Relaxed structures: ScZnInO4

In ScZnInO4, one O atom in 16 (next to 1 Sc and 3 Zn) was replaced by N, F or Cl. All runs used one cell of 28 atoms, in which the atoms and the lattice relaxed.

N substituting for O (next to 1 Sc and 3 Zn) in ScZnInO4 (R3m), 1 in 16, spin-polarized, relaxed in PBEsol (VASP):
{"group": "R3m", "cell": {"a": 6.81, "c": 26.404}, "sites": [["In", "3a", 0, 0, 0.9991], ["In", "9b", 0.1676, 0.3352, 0.3329], ["N", "3a", 0, 0, 0.1285], ["O", "3a", 0, 0, 0.2925], ["O", "3a", 0, 0, 0.7048], ["O", "3a", 0, 0, 0.8791], ["O", "9b", 0.0001, 0.5001, 0.2926], ["O", "9b", 0.0007, 0.5004, 0.8803], ["O", "9b", 0.0021, 0.501, 0.1326], ["O", "9b", 0.1677, 0.3354, 0.0373], ["Sc", "3a", 0, 0, 0.2148], ["Sc", "9b", 0.0003, 0.5001, 0.2126], ["Zn", "3a", 0, 0, 0.7795], ["Zn", "9b", 0.0053, 0.5027, 0.7789]]}

F substituting for O (next to 1 Sc and 3 Zn) in ScZnInO4 (R3m), 1 in 16, relaxed in PBEsol (VASP):
{"group": "R3m", "cell": {"a": 6.836, "c": 26.678}, "sites": [["F", "3a", 0, 0, 0.8674], ["In", "3a", 0, 0, 0.0008], ["In", "9b", 0.0028, 0.5014, 0.9998], ["O", "3a", 0, 0, 0.1215], ["O", "3a", 0, 0, 0.2951], ["O", "3a", 0, 0, 0.7064], ["O", "9b", 0.0017, 0.5009, 0.8669], ["O", "9b", 0.1673, 0.3347, 0.6286], ["O", "9b", 0.1674, 0.3348, 0.0413], ["O", "9b", 0.1685, 0.3369, 0.4568], ["Sc", "3a", 0, 0, 0.7813], ["Sc", "9b", 0.0002, 0.5001, 0.7859], ["Zn", "3a", 0, 0, 0.2214], ["Zn", "9b", 0.0308, 0.5154, 0.2228]]}

Cl substituting for O (next to 1 Sc and 3 Zn) in ScZnInO4 (R3m), 1 in 16, relaxed in PBEsol (VASP):
{"group": "R3m", "cell": {"a": 6.855, "c": 27.256}, "sites": [["Cl", "3a", 0, 0, 0.1275], ["In", "3a", 0, 0, 0.9983], ["In", "9b", 0.1695, 0.339, 0.3329], ["O", "3a", 0, 0, 0.296], ["O", "3a", 0, 0, 0.7056], ["O", "3a", 0, 0, 0.8789], ["O", "9b", 0.001, 0.5005, 0.2919], ["O", "9b", 0.0036, 0.5018, 0.8803], ["O", "9b", 0.1669, 0.3339, 0.4678], ["O", "9b", 0.1682, 0.3363, 0.0362], ["Sc", "3a", 0, 0, 0.2245], ["Sc", "9b", 0.0005, 0.5003, 0.2146], ["Zn", "3a", 0, 0, 0.7785], ["Zn", "9b", 0.1946, 0.3892, 0.1066]]}
